Relaxed structures: Hf3WC4

Biaxial strain was applied to Hf3WC4 in the (11-20) plane. Positive strain is tensile. Indices refer to the conventional cell of the ordered crystal (R-3m). On the cubic axes of the simpler crystal in which Hf and W aren't told apart, (11-20) is of the type {110}. The atoms and the rest of the lattice relaxed, so that the only stress is the imposed one.

Hf3WC4 (R-3m), -1.2% biaxial strain in the (11-20) plane, relaxed in PBE (VASP):
{"group": "C2/m", "cell": {"a": 5.531, "b": 3.253, "c": 10.587, "beta": 100.03}, "sites": [["C", "4i", 0.1238, 0, 0.3714], ["C", "4i", 0.1288, 0.5, 0.8854], ["Hf", "2d", 0, 0.5, 0.5], ["Hf", "4i", 0.248, 0.5, 0.2439], ["W", "2a", 0, 0, 0]]}

Hf3WC4 (R-3m), +1.2% biaxial strain in the (11-20) plane, relaxed in PBE (VASP):
{"group": "C2/m", "cell": {"a": 5.666, "b": 3.212, "c": 10.844, "beta": 100.03}, "sites": [["C", "4i", 0.1237, 0, 0.3713], ["C", "4i", 0.1282, 0.5, 0.8856], ["Hf", "2d", 0, 0.5, 0.5], ["Hf", "4i", 0.248, 0.5, 0.2441], ["W", "2a", 0, 0, 0]]}
